Relaxed structures: Ba2SnPbO6

A uniaxial stress strained Ba2SnPbO6 along [100]. Positive strain is tensile. Indices refer to the conventional cell of the ordered crystal (C2/m). The atoms and the rest of the lattice relaxed, so that the only stress is the imposed one.

Ba2SnPbO6 (C2/m), relaxed in HSE06 (our DFT code):
{"group": "C2/m", "cell": {"a": 10.262, "b": 5.925, "c": 5.955, "beta": 125.43}, "sites": [["Ba", "4i", 0.2498, 0.5, 0.2482], ["O", "4i", 0.2447, 0, 0.288], ["O", "8j", 0.0227, 0.2449, 0.7784], ["Pb", "2d", 0, 0.5, 0.5], ["Sn", "2a", 0, 0, 0]]}

Ba2SnPbO6 (C2/m), relaxed in PBEsol+D3(BJ) (SIESTA):
{"group": "C2/m", "cell": {"a": 10.289, "b": 5.915, "c": 6.017, "beta": 125.6}, "sites": [["Ba", "4i", 0.2494, 0, 0.2455], ["O", "4i", 0.2437, 0.5, 0.309], ["O", "8j", 0.0369, 0.2551, 0.7938], ["Pb", "2c", 0, 0, 0.5], ["Sn", "2b", 0, 0.5, 0]]}

Ba2SnPbO6 (C2/m), -2% uniaxial strain along [100], relaxed in HSE06 (our DFT code):
{"group": "C2/m", "cell": {"a": 10.057, "b": 5.952, "c": 5.941, "beta": 124.71}, "sites": [["Ba", "4i", 0.2486, 0, 0.2466], ["O", "4i", 0.245, 0.5, 0.2899], ["O", "8j", 0.0236, 0.2548, 0.7798], ["Pb", "2c", 0, 0, 0.5], ["Sn", "2b", 0, 0.5, 0]]}

Ba2SnPbO6 (C2/m), -2% uniaxial strain along [100], relaxed in PBEsol (our DFT code):
{"group": "C2/m", "cell": {"a": 10.07, "b": 5.95, "c": 5.973, "beta": 124.74}, "sites": [["Ba", "4i", 0.2478, 0, 0.2442], ["O", "4i", 0.2439, 0.5, 0.3025], ["O", "8j", 0.0318, 0.2547, 0.7892], ["Pb", "2c", 0, 0, 0.5], ["Sn", "2b", 0, 0.5, 0]]}

Ba2SnPbO6 (C2/m), -2% uniaxial strain along [100], relaxed in r2SCAN (our DFT code):
{"group": "C2/m", "cell": {"a": 10.097, "b": 5.972, "c": 5.966, "beta": 124.71}, "sites": [["Ba", "4i", 0.2486, 0, 0.2468], ["O", "4i", 0.2443, 0.5, 0.2891], ["O", "8j", 0.0236, 0.2553, 0.7806], ["Pb", "2c", 0, 0, 0.5], ["Sn", "2b", 0, 0.5, 0]]}

Ba2SnPbO6 (C2/m), -2% uniaxial strain along [100], relaxed in PBEsol+D3(BJ) (SIESTA):
{"group": "C2/m", "cell": {"a": 10.083, "b": 5.933, "c": 6.005, "beta": 124.75}, "sites": [["Ba", "4i", 0.2472, 0.5, 0.2432], ["O", "4i", 0.2434, 0, 0.3101], ["O", "8j", 0.037, 0.2463, 0.7949], ["Pb", "2d", 0, 0.5, 0.5], ["Sn", "2a", 0, 0, 0]]}

Ba2SnPbO6 (C2/m), -1% uniaxial strain along [100], relaxed in HSE06 (our DFT code):
{"group": "C2/m", "cell": {"a": 10.16, "b": 5.939, "c": 5.947, "beta": 125.07}, "sites": [["Ba", "4i", 0.2492, 0, 0.2475], ["O", "4i", 0.2449, 0.5, 0.2889], ["O", "8j", 0.0231, 0.255, 0.7791], ["Pb", "2c", 0, 0, 0.5], ["Sn", "2b", 0, 0.5, 0]]}

Ba2SnPbO6 (C2/m), -1% uniaxial strain along [100], relaxed in PBEsol (our DFT code):
{"group": "C2/m", "cell": {"a": 10.173, "b": 5.938, "c": 5.979, "beta": 125.13}, "sites": [["Ba", "4i", 0.2487, 0, 0.2452], ["O", "4i", 0.2439, 0.5, 0.3018], ["O", "8j", 0.0316, 0.2551, 0.7886], ["Pb", "2c", 0, 0, 0.5], ["Sn", "2b", 0, 0.5, 0]]}

Ba2SnPbO6 (C2/m), -1% uniaxial strain along [100], relaxed in r2SCAN (our DFT code):
{"group": "C2/m", "cell": {"a": 10.2, "b": 5.959, "c": 5.974, "beta": 125.09}, "sites": [["Ba", "4i", 0.2492, 0.5, 0.2476], ["O", "4i", 0.2441, 0, 0.2889], ["O", "8j", 0.0236, 0.2445, 0.7802], ["Pb", "2d", 0, 0.5, 0.5], ["Sn", "2a", 0, 0, 0]]}

Ba2SnPbO6 (C2/m), -1% uniaxial strain along [100], relaxed in PBEsol+D3(BJ) (SIESTA):
{"group": "C2/m", "cell": {"a": 10.186, "b": 5.924, "c": 6.01, "beta": 125.18}, "sites": [["Ba", "4i", 0.2483, 0.5, 0.2444], ["O", "4i", 0.2435, 0, 0.3094], ["O", "8j", 0.0369, 0.2456, 0.7943], ["Pb", "2d", 0, 0.5, 0.5], ["Sn", "2a", 0, 0, 0]]}

Ba2SnPbO6 (C2/m), +1% uniaxial strain along [100], relaxed in HSE06 (our DFT code):
{"group": "C2/m", "cell": {"a": 10.255, "b": 5.912, "c": 5.964, "beta": 124.91}, "sites": [["Ba", "4i", 0.2497, 0.5, 0.2483], ["O", "4i", 0.2444, 0.5, 0.7015], ["O", "8j", 0.0224, 0.2551, 0.767], ["Pb", "2a", 0, 0, 0], ["Sn", "2d", 0, 0.5, 0.5]]}

Ba2SnPbO6 (C2/m), +1% uniaxial strain along [100], relaxed in PBEsol (our DFT code):
{"group": "C2/m", "cell": {"a": 10.275, "b": 5.914, "c": 5.995, "beta": 125.08}, "sites": [["Ba", "4i", 0.2496, 0, 0.2463], ["O", "4i", 0.2436, 0, 0.6866], ["O", "8j", 0.0313, 0.2443, 0.775], ["Pb", "2b", 0, 0.5, 0], ["Sn", "2c", 0, 0, 0.5]]}

Ba2SnPbO6 (C2/m), +1% uniaxial strain along [100], relaxed in r2SCAN (our DFT code):
{"group": "C2/m", "cell": {"a": 10.296, "b": 5.934, "c": 5.991, "beta": 124.93}, "sites": [["Ba", "4i", 0.2497, 0.5, 0.2483], ["O", "4i", 0.2437, 0.5, 0.7004], ["O", "8j", 0.0227, 0.2558, 0.7665], ["Pb", "2a", 0, 0, 0], ["Sn", "2d", 0, 0.5, 0.5]]}

Ba2SnPbO6 (C2/m), +1% uniaxial strain along [100], relaxed in PBEsol+D3(BJ) (SIESTA):
{"group": "C2/m", "cell": {"a": 10.292, "b": 5.905, "c": 6.026, "beta": 125.25}, "sites": [["Ba", "4i", 0.2495, 0, 0.2455], ["O", "4i", 0.2438, 0, 0.6786], ["O", "8j", 0.0371, 0.2442, 0.7807], ["Pb", "2b", 0, 0.5, 0], ["Sn", "2c", 0, 0, 0.5]]}

Ba2SnPbO6 (C2/m), +2% uniaxial strain along [100], relaxed in HSE06 (our DFT code):
{"group": "C2/m", "cell": {"a": 10.243, "b": 5.898, "c": 5.973, "beta": 124.35}, "sites": [["Ba", "4i", 0.2491, 0.5, 0.2478], ["O", "4i", 0.244, 0.5, 0.7012], ["O", "8j", 0.0223, 0.2552, 0.7671], ["Pb", "2a", 0, 0, 0], ["Sn", "2d", 0, 0.5, 0.5]]}

Ba2SnPbO6 (C2/m), +2% uniaxial strain along [100], relaxed in PBEsol (our DFT code):
{"group": "C2/m", "cell": {"a": 10.256, "b": 5.902, "c": 6.004, "beta": 124.51}, "sites": [["Ba", "4i", 0.2488, 0.5, 0.2455], ["O", "4i", 0.2434, 0.5, 0.6864], ["O", "8j", 0.0314, 0.256, 0.7754], ["Pb", "2a", 0, 0, 0], ["Sn", "2d", 0, 0.5, 0.5]]}

Ba2SnPbO6 (C2/m), +2% uniaxial strain along [100], relaxed in r2SCAN (our DFT code):
{"group": "C2/m", "cell": {"a": 10.283, "b": 5.921, "c": 6.001, "beta": 124.37}, "sites": [["Ba", "4i", 0.2491, 0.5, 0.2478], ["O", "4i", 0.2433, 0.5, 0.7], ["O", "8j", 0.0226, 0.2559, 0.7667], ["Pb", "2a", 0, 0, 0], ["Sn", "2d", 0, 0.5, 0.5]]}

Ba2SnPbO6 (C2/m), +2% uniaxial strain along [100], relaxed in PBEsol+D3(BJ) (SIESTA):
{"group": "C2/m", "cell": {"a": 10.267, "b": 5.894, "c": 6.036, "beta": 124.67}, "sites": [["Ba", "4i", 0.2484, 0.5, 0.2443], ["O", "4i", 0.2436, 0.5, 0.6784], ["O", "8j", 0.0374, 0.2564, 0.7814], ["Pb", "2a", 0, 0, 0], ["Sn", "2d", 0, 0.5, 0.5]]}

Ba2SnPbO6 (C2/m), +2% uniaxial strain along [100], other dimensions held, relaxed in HSE06 (our DFT code):
{"group": "C2/m", "cell": {"a": 10.292, "b": 5.925, "c": 5.995, "beta": 124.59}, "sites": [["Ba", "4i", 0.2494, 0.5, 0.248], ["O", "4i", 0.244, 0.5, 0.701], ["O", "8j", 0.0224, 0.2551, 0.7672], ["Pb", "2a", 0, 0, 0], ["Sn", "2d", 0, 0.5, 0.5]]}

Ba2SnPbO6 (C2/m), +2% uniaxial strain along [100], other dimensions held, relaxed in PBEsol (our DFT code):
{"group": "C2/m", "cell": {"a": 10.317, "b": 5.926, "c": 6.027, "beta": 124.78}, "sites": [["Ba", "4i", 0.2492, 0.5, 0.2457], ["O", "4i", 0.2432, 0.5, 0.686], ["O", "8j", 0.0316, 0.2558, 0.7754], ["Pb", "2a", 0, 0, 0], ["Sn", "2d", 0, 0.5, 0.5]]}

Ba2SnPbO6 (C2/m), +2% uniaxial strain along [100], other dimensions held, relaxed in r2SCAN (our DFT code):
{"group": "C2/m", "cell": {"a": 10.333, "b": 5.946, "c": 6.023, "beta": 124.62}, "sites": [["Ba", "4i", 0.2494, 0.5, 0.248], ["O", "4i", 0.2432, 0.5, 0.6996], ["O", "8j", 0.0229, 0.2559, 0.7668], ["Pb", "2a", 0, 0, 0], ["Sn", "2d", 0, 0.5, 0.5]]}

Ba2SnPbO6 (C2/m), +2% uniaxial strain along [100], other dimensions held, relaxed in PBEsol+D3(BJ) (SIESTA):
{"group": "C2/m", "cell": {"a": 10.344, "b": 5.915, "c": 6.058, "beta": 124.96}, "sites": [["Ba", "4i", 0.2491, 0.5, 0.2448], ["O", "4i", 0.2434, 0.5, 0.6782], ["O", "8j", 0.0376, 0.256, 0.7813], ["Pb", "2a", 0, 0, 0], ["Sn", "2d", 0, 0.5, 0.5]]}
